Crystal record: Au2CuPd7Sn2 (Cm)

This crystal was derived from AuAg4Sn (Amm2) by replacing 87.5% of the Ag by Pd in an ordered pattern, then replacing Ag by Cu.

Structure relaxed by r2SCAN in our DFT code. Also run on that structure: the hybrid HSE06 (our DFT code) and the hybrid HSE03+SOC (our DFT code). Relaxed separately: PBEsol (our DFT code).

Computing times, on virtual CPUs of a shared AMD EPYC server
Method | k-points | One run
r2SCAN (our DFT code) | 6×6×4 | 2.8 min on 1 CPU
r2SCAN (VASP) | 6×6×4 | not given
PBEsol (our DFT code) | 6×6×4 | 1.9 min on 1 CPU
SCAN+rVV10 (VASP) | 6×6×4 | not given
HSE06 (our DFT code) | 6×6×4 | 3.4 min on 8 CPUs
HSE03+SOC (our DFT code) | 6×6×4 | 13 min on 16 CPUs
One run is the wall time to compute the 12-atom cell from scratch, at fixed geometry with those k-points, plus any analysis of its bands, orbitals and charges, which differs between methods.

The cell's proportions changed by 57% as it relaxed. HSE06 tends to make a metal's bands too wide and its moments too large, so a GGA is often nearer to measurement. HSE03+SOC tends to make a metal's bands too wide and its moments too large, so a GGA is often nearer to measurement. HSE03 is the screened hybrid HSE with about the range that was first printed for it, which is shorter than HSE06's. The density of states is a broadened average over interpolated bands, and can be 20% or more from the value at the Fermi level itself. The k-mesh alone can make changes of about 3% in the density of states, so its trend here is hardly resolved.

Monoclinic, Cm (No. 8), with a = 8.038 Å, b = 7.910 Å, c = 6.326 Å, β = 108.6°
Pd 4b (0.264, 0.228, 0.062), 4b (0.096, 0.254, 0.386), 2a (0.684, 0, 0.737), 2a (0.180, 0, 0.709), 2a (0.844, 0, 0.378)
Cu 2a (0.353, 0, 0.404)
Sn 2a (0.523, 0, 0.062), 2a (0.008, 0, 0.068)
Au 4b (0.428, 0.250, 0.710)

Property | r2SCAN | HSE06 | PBEsol | HSE03+SOC
Formation energy (eV/atom) | −0.316 | n/a | −0.335 | n/a
Volume per atom (Å³) | 15.88 | n/a | 15.52 | n/a
Density of states within 0.4 eV of E_F (states/eV per atom) | 0.39 | 0.31 | 0.43 | 0.33

It has no band gap in r2SCAN. It has none in HSE06 or HSE03+SOC either. The machine-learned potential SevenNet-0 has no result, as it relaxes the parent to another structure.